Relaxed structures: LuNi4Sn

Biaxial strain was applied to LuNi4Sn in the (001) plane. Positive strain is tensile. The atoms and the rest of the lattice relaxed, so that the only stress is the imposed one.

LuNi4Sn (F-43m), relaxed in PBEsol (VASP):
{"group": "F-43m", "cell": {"a": 6.892}, "sites": [["Lu", "4a", 0, 0, 0], ["Ni", "16e", 0.1248, 0.1248, 0.3752], ["Sn", "4d", 0.25, 0.25, 0.75]]}

LuNi4Sn (F-43m), -1% biaxial strain in the (001) plane, relaxed in PBEsol (VASP):
{"group": "I-4m2", "cell": {"a": 4.825, "c": 6.975}, "sites": [["Lu", "2a", 0, 0, 0], ["Ni", "8i", 0, 0.249, 0.3747], ["Sn", "2d", 0, 0.5, 0.75]]}

LuNi4Sn (F-43m), -0.5% biaxial strain in the (001) plane, relaxed in PBEsol (VASP):
{"group": "I-4m2", "cell": {"a": 4.849, "c": 6.933}, "sites": [["Lu", "2a", 0, 0, 0], ["Ni", "8i", 0, 0.2493, 0.375], ["Sn", "2d", 0, 0.5, 0.75]]}

LuNi4Sn (F-43m), +0.5% biaxial strain in the (001) plane, relaxed in PBEsol (VASP):
{"group": "I-4m2", "cell": {"a": 4.898, "c": 6.852}, "sites": [["Lu", "2a", 0, 0, 0], ["Ni", "8i", 0, 0.2498, 0.3755], ["Sn", "2d", 0, 0.5, 0.75]]}

LuNi4Sn (F-43m), +1% biaxial strain in the (001) plane, relaxed in PBEsol (VASP):
{"group": "I-4m2", "cell": {"a": 4.922, "c": 6.813}, "sites": [["Lu", "2a", 0, 0, 0], ["Ni", "8i", 0, 0.2502, 0.3758], ["Sn", "2d", 0, 0.5, 0.75]]}

LuNi4Sn (F-43m), +1% biaxial strain in the (001) plane, other dimensions held, relaxed in PBEsol (VASP):
{"group": "I-4m2", "cell": {"a": 4.922, "c": 6.892}, "sites": [["Lu", "2a", 0, 0, 0], ["Ni", "8i", 0, 0.2499, 0.3755], ["Sn", "2d", 0, 0.5, 0.75]]}
